Computed properties of CdAl2 (P-3m1)

The starting structure is that of Al (Fm-3m), with 1/3 of the Al replaced by Cd in one ordered arrangement.

How was it computed?
Quantum ESPRESSO relaxed the cell in PBEsol, with GBRV 1.5 ultrasoft PBEsol pseudopotentials, cutoffs of 45 Ry for the orbitals and 360 Ry for the density, and Gaussian smearing of 0.1 eV. A copy was also relaxed with the machine-learned potential PET-OMat-S and LDA (VASP).

Computing times, on virtual CPUs of a shared server
Method | k-points | One run
PBEsol (Quantum ESPRESSO) | 15×15×5 | 61 s on 1 CPU
LDA (VASP) | 15×15×5 | not given
r2SCAN (VASP) | 15×15×5 | not given
PET-OMat-S | n/a | under 1 s on 1 CPU
One run is the wall time to compute the 3-atom cell from scratch, at fixed geometry with those k-points, plus any analysis of its bands, orbitals and charges, which differs between methods.

The density of states is a broadened average over interpolated bands, and can be 20% or more from the value at the Fermi level itself. The Fermi velocity is from interpolated bands, which at times puts it 10 to 20% too low.

Where are the atoms?
The crystal is trigonal (P-3m1). Its primitive cell in extended XYZ format, in Å:
3
Lattice="2.9153 0 0 -1.4576 2.5247 0 0 0 7.3866" pbc="T T T"
Al 1.458 0.842 2.55
Al 0 1.683 4.837
Cd 0 0 0

What is known of its stability?
At 0 K, PBEsol finds no imaginary vibration at the zone centre, though PET-OMat-S finds almost no stiffness against one strain. In PBEsol it is unstable against its elements.

What does the calculation predict?
Property | PBEsol | PET-OMat-S | LDA
Formation energy (eV/atom) | 0.076 | 0.095 | 0.067
Volume per atom (Å³) | 18.12 | 18.74 | 17.67
Bulk modulus (GPa) | 72 | n/a | 77
Density of states at E_F (states/eV per atom) | 0.34 | n/a | 0.34
Shear modulus (GPa) | 15 | n/a | 15
Debye temperature from elasticity (K) | 223 | n/a | 222
Highest phonon at Γ (cm⁻¹) | 266 | 228 | 269
Mean Fermi velocity (10⁵ m/s) | 12.2 | n/a | 12.3

It has no band gap in PBEsol.